Magnetic moments of Li2Fe3B2 (Pbam)

The starting structure is that of Li2Rh3B2 (Pbam), with Rh replaced by Fe.

VASP relaxed the atoms and the lattice in PBE, with PBE PAW potentials (Li_sv, B, Fe_pv), a 520 eV cutoff, Gaussian smearing of 0.1 eV and 5×3×10 k-points along the computed cell's own vectors. The spins are collinear and spin–orbit coupling is left out, so no moment has an orbital part. An atom's moment is the part within a sphere round it, so the atoms' moments needn't add up to the cell's. In a test, such moments on V to Ni lay typically 0.2 to 0.4 μB from measured ordered moments. In a test, a search of spin orders like the one below ended with antiparallel spins for three in four known antiferromagnets, and with parallel ones for seven in eight ferromagnets.

Computing times, on virtual CPUs of a shared server
Method | k-points | Work | Runs | Total CPU time
PBE (VASP) | 5×3×10 | 1 cell of 14 atoms, relaxed | 7 | 10 h
A total includes any relaxation, mostly from another method's geometry, and further runs for band edges, spin states, other properties or references, whose cells and meshes can differ.

The PBE formation energy is against the pure elements, each relaxed by the same method, and has no fitted corrections. In a test on known compounds, such values lay typically 0.05 eV per atom from measured enthalpies, and over 0.18 in one case of ten. It doesn't show whether the crystal is stable against other compounds.

The crystal is orthorhombic (Pbam). Its 14-atom cell in JSON:
{"lattice_angstrom": [[5.6606, 0.0, 0.0], [0.0, 8.6769, 0.0], [0.0, 0.0, 2.683]], "species": ["Li", "Li", "Li", "Li", "B", "B", "B", "B", "Fe", "Fe", "Fe", "Fe", "Fe", "Fe"], "fractional": [[0.3414, 0.0673, 0.5], [0.6586, 0.9327, 0.5], [0.1586, 0.5673, 0.5], [0.8414, 0.4327, 0.5], [0.054, 0.8242, 0.5], [0.554, 0.6758, 0.5], [0.446, 0.3242, 0.5], [0.946, 0.1758, 0.5], [0.3228, 0.7804, 0.0], [0.1772, 0.2804, 0.0], [0.5, 0.5, 0.0], [0.6772, 0.2196, 0.0], [0.8228, 0.7196, 0.0], [0.0, 0.0, 0.0]]}

Spin moments in μB, in the same order of atoms:
PBE: −0.02 −0.02 −0.02 −0.02 −0.08 −0.08 −0.08 −0.08 1.24 1.24 1.32 1.24 1.24 1.32

Property | Method and value
Net spin moment of the 14-atom cell | PBE gives 7.01 μB
Formation energy | PBE gives −0.108 eV/atom
Volume | PBE gives 9.41 Å³ per atom

In PBE the state given has parallel spins, and no gap or one of under 0.1 eV. Its spins started with sizes of 3 μB on Fe. The crystal was first relaxed from a start with parallel spins, and two other patterns of signs were then tried at that geometry. The first state is the one given. The nearest other had antiparallel spins that cancel, and lay 14 meV per atom of Fe above it. An order that wasn't tried may lie lower. The relaxation kept the symmetry of the atoms and their starting spins. Any distortions of under 0.02 Å were then averaged out.